Relaxed structures: Cs2LaLuS4

In Cs2LaLuS4, every Cs atom was replaced by Na, K, Rb or Tl. Each began in the structure of Cs2LaLuS4, and the atoms and the lattice relaxed within its symmetry.

Cs2LaLuS4 (C2/m), relaxed in PBE (VASP):
{"group": "C2/m", "cell": {"a": 16.288, "b": 4.183, "c": 7.262, "beta": 98.68}, "sites": [["Cs", "4i", 0.2481, 0, 0.2532], ["La", "2b", 0, 0.5, 0], ["Lu", "2c", 0, 0, 0.5], ["S", "4i", 0.0894, 0.5, 0.3783], ["S", "4i", 0.0928, 0, 0.8472]]}

Tl2LaLuS4 (C2/m), held on the lattice of Cs2LaLuS4, relaxed in PBE (VASP):
{"group": "C2/m", "cell": {"a": 16.288, "b": 4.183, "c": 7.262, "beta": 98.68}, "sites": [["La", "2b", 0, 0.5, 0], ["Lu", "2c", 0, 0, 0.5], ["S", "4i", 0.0887, 0.5, 0.3783], ["S", "4i", 0.0935, 0, 0.8448], ["Tl", "4i", 0.2148, 0.5, 0.7231]]}
